Relaxed structures: Ca2Ir2GaSi

In Ca2Ir2GaSi, a fraction x of the Ir atoms was replaced by Ru. Every composition used one cell of 12 atoms with 4 of these sites, and the atoms and the lattice relaxed.

Ca2Ir2GaSi (P4mm), relaxed in OFR2 (VASP):
{"group": "P4mm", "cell": {"a": 4.18, "c": 6.866}, "sites": [["Ca", "1a", 0, 0, 0.3541], ["Ca", "1b", 0.5, 0.5, 0.9992], ["Ga", "1b", 0.5, 0.5, 0.4751], ["Ir", "2c", 0, 0.5, 0.6839], ["Si", "1a", 0, 0, 0.855]]}

Ca4RuIr3Ga2Si2 (Fmm2), relaxed in PBEsol (our DFT code):
{"group": "Fmm2", "cell": {"a": 8.41, "b": 8.411, "c": 13.621}, "sites": [["Ca", "8c", 0, 0.2496, 0.7481], ["Ca", "8d", 0.2491, 0, 0.929], ["Ga", "8c", 0, 0.2473, 0.4894], ["Ir", "4a", 0, 0, 0.0923], ["Ir", "8b", 0.25, 0.25, 0.092], ["Ru", "4a", 0, 0, 0.5922], ["Si", "8d", 0.2474, 0, 0.6749]]}

Ca2RuIrGaSi (Pmm2), relaxed in PBEsol (our DFT code):
{"group": "Pmm2", "cell": {"a": 4.234, "b": 4.243, "c": 6.741}, "sites": [["Ca", "1a", 0, 0, 0.0069], ["Ca", "1d", 0.5, 0.5, 0.639], ["Ga", "1a", 0, 0, 0.5163], ["Ir", "1c", 0.5, 0, 0.3161], ["Ru", "1b", 0, 0.5, 0.3161], ["Si", "1d", 0.5, 0.5, 0.1545]]}

Ca2RuIrGaSi (Pmm2), relaxed in HSE06 (our DFT code):
{"group": "Pmm2", "cell": {"a": 4.276, "b": 4.28, "c": 6.818}, "sites": [["Ca", "1a", 0, 0, 0.9904], ["Ca", "1d", 0.5, 0.5, 0.3634], ["Ga", "1a", 0, 0, 0.492], ["Ir", "1b", 0, 0.5, 0.6845], ["Ru", "1c", 0.5, 0, 0.6848], ["Si", "1d", 0.5, 0.5, 0.8361]]}

Ca4Ru3IrGa2Si2 (Fmm2), relaxed in PBEsol (our DFT code):
{"group": "Fmm2", "cell": {"a": 8.525, "b": 8.529, "c": 13.345}, "sites": [["Ca", "8c", 0, 0.2485, 0.7542], ["Ca", "8d", 0.2498, 0, 0.069], ["Ga", "8c", 0, 0.248, 0.0061], ["Ir", "4a", 0, 0, 0.4078], ["Ru", "4a", 0, 0, 0.9086], ["Ru", "8b", 0.25, 0.25, 0.4081], ["Si", "8d", 0.2477, 0, 0.8288]]}

Ca2Ru2GaSi (P4mm), relaxed in r2SCAN (our DFT code):
{"group": "P4mm", "cell": {"a": 4.367, "c": 6.477}, "sites": [["Ca", "1a", 0, 0, 0.3589], ["Ca", "1b", 0.5, 0.5, 0.9916], ["Ga", "1b", 0.5, 0.5, 0.4987], ["Ru", "2c", 0, 0.5, 0.6843], ["Si", "1a", 0, 0, 0.8333]]}

Ca2Ru2GaSi (P4mm), relaxed in PBEsol (our DFT code):
{"group": "P4mm", "cell": {"a": 4.326, "c": 6.465}, "sites": [["Ca", "1a", 0, 0, 0.359], ["Ca", "1b", 0.5, 0.5, 0.9924], ["Ga", "1b", 0.5, 0.5, 0.4951], ["Ru", "2c", 0, 0.5, 0.6841], ["Si", "1a", 0, 0, 0.8366]]}

Ca2Ru2GaSi (P4mm), relaxed in OFR2 (VASP):
{"group": "P4mm", "cell": {"a": 4.331, "c": 6.463}, "sites": [["Ca", "1a", 0, 0, 0.9935], ["Ca", "1b", 0.5, 0.5, 0.3577], ["Ga", "1a", 0, 0, 0.495], ["Ru", "2c", 0, 0.5, 0.6838], ["Si", "1b", 0.5, 0.5, 0.8374]]}

Ca2Ru2GaSi (P4mm), relaxed in HSE06 (our DFT code):
{"group": "P4mm", "cell": {"a": 4.389, "c": 6.445}, "sites": [["Ca", "1a", 0, 0, 0.9919], ["Ca", "1b", 0.5, 0.5, 0.3577], ["Ga", "1a", 0, 0, 0.5068], ["Ru", "2c", 0, 0.5, 0.6852], ["Si", "1b", 0.5, 0.5, 0.8245]]}
